CsLuHf2O6 (Pmm2)

CsLuHf2O6 was derived from KLuHf2O6 (Pmm2; itself made from BaTiO3 by substitution) by replacing K by Cs.

How was it computed?
VASP relaxed the cell in PBEsol, with PBE PAW potentials (O, Cs_sv, Lu_3, Hf_pv), a 520 eV cutoff, Gaussian smearing of 0.02 eV. That geometry also served for the hybrid HSE06@PBE (GPAW). A copy was also relaxed with the machine-learned potential MACE-MPA-0.

Computing times, on virtual CPUs of a shared server
Method | k-points | One run
PBEsol (VASP) | 7×3×6 | not given
revTPSS (VASP) | 7×3×6 | not given
HSE06@PBE (GPAW) | 4×2×4 | 4 min on 6 CPUs
MACE-MPA-0 | n/a | under 1 s on 1 CPU
One run is the wall time to compute the 10-atom cell from scratch, at fixed geometry with those k-points, plus any analysis of its bands, orbitals and charges, which differs between methods.

The cell's proportions changed by 33% as it relaxed. A machine-learned potential finds that this structure, once disturbed, distorts and gains at least 57 meV per atom. PBEsol (VASP): With the Lu_3 pseudopotential, Lu's bonds to O and F come out up to about 1% shorter than in all-electron runs with the same functional, and volumes up to 4% smaller.

Where are the atoms?
{"space_group": "Pmm2 (No. 25)", "abc_angstrom": [3.684, 7.892, 5.066], "angles": [90, 90, 90], "sites": [["O", "2h", 0.5, 0.2283, 0.0164], ["O", "1a", 0, 0, 0.0281], ["O", "2g", 0, 0.1765, 0.4914], ["O", "1b", 0, 0.5, 0.8605], ["Cs", "1d", 0.5, 0.5, 0.3776], ["Lu", "1c", 0.5, 0, 0.2802], ["Hf", "2g", 0, 0.2412, 0.8589]]}

What is known of its stability?
At 0 K, MACE-MPA-0 finds it unstable, with imaginary vibration at the zone centre (down to 28i cm⁻¹).

What does the calculation predict?
Method | Band gap (eV) | Formation energy (eV/atom) | Volume per atom (Å³) | Harmonic-mean electron mass (m_e)
PBEsol | 3.97 | −3.281 | 14.73 | 0.446
HSE06@PBE | 5.67 | n/a | n/a | n/a
MACE-MPA-0 | n/a | −3.325 | 15.39 | n/a

In PBEsol the gap is indirect; the valence edge is mainly O p.